Relaxed structures: FeCo3Al4

In FeCo3Al4, every Al atom was replaced by Zn or Cd. Each began in the structure of FeCo3Al4, and the atoms and the lattice relaxed within its symmetry.

FeCo3Al4 (P4/mmm), spin-polarized, relaxed in PBEsol (VASP):
{"group": "P4/mmm", "cell": {"a": 2.825, "c": 11.324}, "sites": [["Al", "2h", 0.5, 0.5, 0.1237], ["Al", "2h", 0.5, 0.5, 0.3747], ["Co", "1b", 0, 0, 0.5], ["Co", "2g", 0, 0, 0.2516], ["Fe", "1a", 0, 0, 0]]}

FeCo3Zn4 (P4/mmm), held on the lattice of FeCo3Al4, spin-polarized, relaxed in PBEsol (VASP):
{"group": "P4/mmm", "cell": {"a": 2.825, "c": 11.324}, "sites": [["Co", "1b", 0, 0, 0.5], ["Co", "2g", 0, 0, 0.2519], ["Fe", "1a", 0, 0, 0], ["Zn", "2h", 0.5, 0.5, 0.1318], ["Zn", "2h", 0.5, 0.5, 0.3764]]}
